Computed properties of In2Te5 (Cmc21)

The starting structure is Materials Project mp-582549.

Structure relaxed by PBE+D3(BJ) in the program VASP. Also run on that structure: the hybrid HSE06@PBE (GPAW). Relaxed separately: the machine-learned potential PET-MAD-S 1.6+D3(BJ).

Computing times, on virtual CPUs of a shared server
Method | k-points | One run
PBE+D3(BJ) (VASP) | 6×6×2 | not given
HSE06@PBE (GPAW) | 3×3×1 | 1.8 min on 4 CPUs
PET-MAD-S 1.6+D3(BJ) | n/a | under 1 s on 1 CPU
One run is the wall time to compute the 14-atom cell from scratch, at fixed geometry with those k-points, plus any analysis of its bands, orbitals and charges, which differs between methods.

The HSE06@PBE k-mesh misses a band edge, which was reached by a step of 0.34 eV along the PBE+D3(BJ) bands. Spin-orbit coupling is left out of the properties listed below, though the crystal holds Te.

The crystal is orthorhombic (Cmc21). Its primitive cell in fractional coordinates:
a, b, c = 4.321, 8.428, 13.316 Å; α, β, γ = 90°, 90°, 75.15°
In 0.6192 0.7696 0.6867
In 0.9985 0.0109 0.8611
In 0.3888 0.2304 0.1867
In 0.0094 0.9891 0.3611
Te 0.3091 0.3898 0.7667
Te 0.4003 0.2073 0.4038
Te 0.6989 0.6102 0.2667
Te 0.1709 0.6661 0.4247
Te 0.2305 0.547 0.1111
Te 0.0104 0.9871 0.6432
Te 0.9976 0.0129 0.1432
Te 0.837 0.3339 0.9247
Te 0.7775 0.453 0.6111
Te 0.6077 0.7927 0.9038

At 0 K, PET-MAD-S 1.6+D3(BJ) finds no imaginary vibration in a supercell of 28 atoms.

Property | PBE+D3(BJ) | HSE06@PBE | PET-MAD-S 1.6+D3(BJ)
Band gap (eV) | 0.59 | 1.07 | n/a
Formation energy (eV/atom) | −0.184 | n/a | −0.322
Volume per atom (Å³) | 33.48 | n/a | 34.56
Bulk modulus (GPa) | n/a | n/a | 19

In PBE+D3(BJ) the gap is indirect; the valence edge is mainly Te p; the conduction edge is mainly Te p and In s.